Relaxed structures: Ni8Sb

One point defect at a time was put into Ni8Sb: Ni vacancy (next to 10 Ni and 2 Sb); Ni vacancy (next to 11 Ni and 1 Sb). The perfect cell has 27 atoms. Its lattice was held, and the atoms relaxed.

Ni8Sb (I4/mmm), spin-polarized, relaxed in r2SCAN:
{"group": "I4/mmm", "cell": {"a": 7.553, "c": 3.605}, "sites": [["Ni", "8h", 0.1723, 0.1723, 0.5], ["Ni", "8i", 0, 0.3407, 0], ["Sb", "2a", 0, 0, 0]]}

A neutral Ni vacancy (next to 10 Ni and 2 Sb) in Ni8Sb (I4/mmm), 27-atom cell, spin-polarized, relaxed in r2SCAN:
{"group": "Fmm2", "cell": {"a": 10.682, "b": 10.816, "c": 10.682}, "sites": [["Ni", "4a", 0, 0, 0.3295], ["Ni", "8c", 0, 0.1666, 0.1725], ["Ni", "8c", 0, 0.1667, 0.8254], ["Ni", "8d", 0.1688, 0, 0.8257], ["Ni", "8d", 0.1693, 0, 0.1704], ["Ni", "8d", 0.1748, 0, 0.5006], ["Ni", "16e", 0.1694, 0.1669, 0.3304], ["Ni", "16e", 0.1712, 0.1675, 0.9985], ["Ni", "16e", 0.1718, 0.1659, 0.6705], ["Sb", "4a", 0, 0, 0.9967], ["Sb", "8c", 0, 0.1609, 0.5073]]}

A neutral Ni vacancy (next to 10 Ni and 2 Sb) in Ni8Sb (I4/mmm), 27-atom cell, spin-polarized, relaxed in PBEsol:
{"group": "Fmm2", "cell": {"a": 10.625, "b": 10.762, "c": 10.625}, "sites": [["Ni", "4a", 0, 0, 0.3293], ["Ni", "8c", 0, 0.1668, 0.1727], ["Ni", "8c", 0, 0.167, 0.826], ["Ni", "8d", 0.1679, 0, 0.8262], ["Ni", "8d", 0.1694, 0, 0.17], ["Ni", "8d", 0.1746, 0, 0.4998], ["Ni", "16e", 0.1696, 0.1665, 0.3303], ["Ni", "16e", 0.1708, 0.1663, 0.6702], ["Ni", "16e", 0.1715, 0.1674, 0.999], ["Sb", "4a", 0, 0, 0.9974], ["Sb", "8c", 0, 0.1613, 0.5065]]}

A neutral Ni vacancy (next to 11 Ni and 1 Sb) in Ni8Sb (I4/mmm), 27-atom cell, spin-polarized, relaxed in r2SCAN:
{"group": "Imm2", "cell": {"a": 7.553, "b": 10.816, "c": 7.553}, "sites": [["Ni", "2a", 0, 0, 0.3444], ["Ni", "4c", 0.1602, 0.5, 0.4993], ["Ni", "4c", 0.1751, 0.5, 0.8299], ["Ni", "4c", 0.1817, 0.5, 0.1745], ["Ni", "4d", 0, 0.3332, 0.3408], ["Ni", "4d", 0, 0.334, 0.6591], ["Ni", "8e", 0.1565, 0.1655, 0.5023], ["Ni", "8e", 0.17, 0.1638, 0.1724], ["Ni", "8e", 0.173, 0.1707, 0.8265], ["Sb", "2a", 0, 0, 0.9759], ["Sb", "4d", 0, 0.3354, 0.004]]}

A neutral Ni vacancy (next to 11 Ni and 1 Sb) in Ni8Sb (I4/mmm), 27-atom cell, spin-polarized, relaxed in PBEsol:
{"group": "Imm2", "cell": {"a": 7.513, "b": 10.762, "c": 7.513}, "sites": [["Ni", "2a", 0, 0, 0.3425], ["Ni", "4c", 0.1605, 0.5, 0.4993], ["Ni", "4c", 0.1743, 0.5, 0.8293], ["Ni", "4c", 0.1802, 0.5, 0.1739], ["Ni", "4d", 0, 0.3326, 0.3409], ["Ni", "4d", 0, 0.3335, 0.66], ["Ni", "8e", 0.1574, 0.1646, 0.5023], ["Ni", "8e", 0.171, 0.1645, 0.1721], ["Ni", "8e", 0.1734, 0.1697, 0.8271], ["Sb", "2a", 0, 0, 0.979], ["Sb", "4d", 0, 0.3349, 0.0031]]}
